Relaxed structures: InGaAl2N4

Biaxial strain was applied to InGaAl2N4 in the (001) plane. Positive strain is tensile. Indices refer to the conventional cell of the ordered crystal (Cm). The atoms and the rest of the lattice relaxed, so that the only stress is the imposed one.

InGaAl2N4 (Cm), -2% biaxial strain in the (001) plane, relaxed in PBEsol (VASP):
{"group": "Cm", "cell": {"a": 11.662, "b": 3.159, "c": 5.64, "beta": 116.75}, "sites": [["Al", "2a", 0.0041, 0, 0.3375], ["Al", "2a", 0.4946, 0, 0.8266], ["Ga", "2a", 0.2499, 0.5, 0.4155], ["In", "2a", 0.2477, 0, 0.9203], ["N", "2a", 0.0453, 0, 0.7097], ["N", "2a", 0.0585, 0.5, 0.2166], ["N", "2a", 0.3137, 0, 0.632], ["N", "2a", 0.3261, 0.5, 0.1818]]}

InGaAl2N4 (Cm), -2% biaxial strain in the (001) plane, relaxed in PBE (CP2K):
{"group": "Cm", "cell": {"a": 11.817, "b": 3.192, "c": 5.697, "beta": 116.74}, "sites": [["Al", "2a", 0.0034, 0, 0.3372], ["Al", "2a", 0.4945, 0, 0.8263], ["Ga", "2a", 0.25, 0.5, 0.4149], ["In", "2a", 0.2474, 0, 0.9194], ["N", "2a", 0.0448, 0, 0.7098], ["N", "2a", 0.0578, 0.5, 0.2171], ["N", "2a", 0.3152, 0, 0.6333], ["N", "2a", 0.3269, 0.5, 0.182]]}

InGaAl2N4 (Cm), -1% biaxial strain in the (001) plane, relaxed in PBEsol (VASP):
{"group": "Cm", "cell": {"a": 11.781, "b": 3.191, "c": 5.622, "beta": 117.28}, "sites": [["Al", "2a", 0.0036, 0, 0.3373], ["Al", "2a", 0.4948, 0, 0.8268], ["Ga", "2a", 0.25, 0.5, 0.4147], ["In", "2a", 0.2477, 0, 0.9188], ["N", "2a", 0.0455, 0, 0.7121], ["N", "2a", 0.0584, 0.5, 0.2191], ["N", "2a", 0.3142, 0, 0.6308], ["N", "2a", 0.3258, 0.5, 0.1803]]}

InGaAl2N4 (Cm), -1% biaxial strain in the (001) plane, relaxed in PBE (CP2K):
{"group": "Cm", "cell": {"a": 11.938, "b": 3.224, "c": 5.681, "beta": 117.27}, "sites": [["Al", "2a", 0.003, 0, 0.3375], ["Al", "2a", 0.4947, 0, 0.8269], ["Ga", "2a", 0.2501, 0.5, 0.4136], ["In", "2a", 0.2474, 0, 0.9176], ["N", "2a", 0.045, 0, 0.7124], ["N", "2a", 0.0577, 0.5, 0.2197], ["N", "2a", 0.3155, 0, 0.632], ["N", "2a", 0.3266, 0.5, 0.1803]]}

InGaAl2N4 (Cm), +1% biaxial strain in the (001) plane, relaxed in PBEsol (VASP):
{"group": "Cm", "cell": {"a": 11.912, "b": 3.255, "c": 5.586, "beta": 117.34}, "sites": [["Al", "2a", 0.0026, 0, 0.6684], ["Al", "2a", 0.4952, 0, 0.1631], ["Ga", "2a", 0.2502, 0.5, 0.0871], ["In", "2a", 0.2476, 0, 0.5793], ["N", "2a", 0.0458, 0, 0.3747], ["N", "2a", 0.0584, 0.5, 0.8927], ["N", "2a", 0.3149, 0, 0.0012], ["N", "2a", 0.3253, 0.5, 0.4735]]}

InGaAl2N4 (Cm), +1% biaxial strain in the (001) plane, relaxed in PBE (CP2K):
{"group": "Cm", "cell": {"a": 12.065, "b": 3.289, "c": 5.647, "beta": 117.26}, "sites": [["Al", "2a", 0.002, 0, 0.6669], ["Al", "2a", 0.4951, 0, 0.1628], ["Ga", "2a", 0.2502, 0.5, 0.0877], ["In", "2a", 0.2474, 0, 0.5797], ["N", "2a", 0.0454, 0, 0.3741], ["N", "2a", 0.0576, 0.5, 0.8913], ["N", "2a", 0.3162, 0, 0.0025], ["N", "2a", 0.3261, 0.5, 0.4749]]}

InGaAl2N4 (Cm), +2% biaxial strain in the (001) plane, relaxed in PBEsol (VASP):
{"group": "Cm", "cell": {"a": 11.874, "b": 3.287, "c": 5.568, "beta": 116.42}, "sites": [["Al", "2a", 0.0021, 0, 0.6677], ["Al", "2a", 0.4953, 0, 0.1633], ["Ga", "2a", 0.2503, 0.5, 0.088], ["In", "2a", 0.2475, 0, 0.5804], ["N", "2a", 0.046, 0, 0.3728], ["N", "2a", 0.0585, 0.5, 0.8904], ["N", "2a", 0.3152, 0, 0.0029], ["N", "2a", 0.3251, 0.5, 0.4747]]}

InGaAl2N4 (Cm), +2% biaxial strain in the (001) plane, relaxed in PBE (CP2K):
{"group": "Cm", "cell": {"a": 12.033, "b": 3.322, "c": 5.631, "beta": 116.36}, "sites": [["Al", "2a", 0.0015, 0, 0.6662], ["Al", "2a", 0.4953, 0, 0.1628], ["Ga", "2a", 0.2503, 0.5, 0.0883], ["In", "2a", 0.2473, 0, 0.5808], ["N", "2a", 0.0456, 0, 0.3725], ["N", "2a", 0.0576, 0.5, 0.8893], ["N", "2a", 0.3166, 0, 0.0041], ["N", "2a", 0.3259, 0.5, 0.4759]]}

InGaAl2N4 (Cm), +2% biaxial strain in the (001) plane, other dimensions held, relaxed in PBEsol (VASP):
{"group": "Cm", "cell": {"a": 12.027, "b": 3.287, "c": 5.629, "beta": 117.26}, "sites": [["Al", "2a", 0.0021, 0, 0.6676], ["Al", "2a", 0.4952, 0, 0.1633], ["Ga", "2a", 0.2505, 0.5, 0.0874], ["In", "2a", 0.2477, 0, 0.5793], ["N", "2a", 0.046, 0, 0.375], ["N", "2a", 0.0583, 0.5, 0.8923], ["N", "2a", 0.3151, 0, 0.0014], ["N", "2a", 0.325, 0.5, 0.4736]]}

InGaAl2N4 (Cm), +2% biaxial strain in the (001) plane, other dimensions held, relaxed in PBE (CP2K):
{"group": "Cm", "cell": {"a": 12.176, "b": 3.322, "c": 5.688, "beta": 117.14}, "sites": [["Al", "2a", 0.0016, 0, 0.6662], ["Al", "2a", 0.4951, 0, 0.163], ["Ga", "2a", 0.2504, 0.5, 0.088], ["In", "2a", 0.2476, 0, 0.5798], ["N", "2a", 0.0456, 0, 0.3745], ["N", "2a", 0.0574, 0.5, 0.8909], ["N", "2a", 0.3164, 0, 0.0028], ["N", "2a", 0.3258, 0.5, 0.475]]}
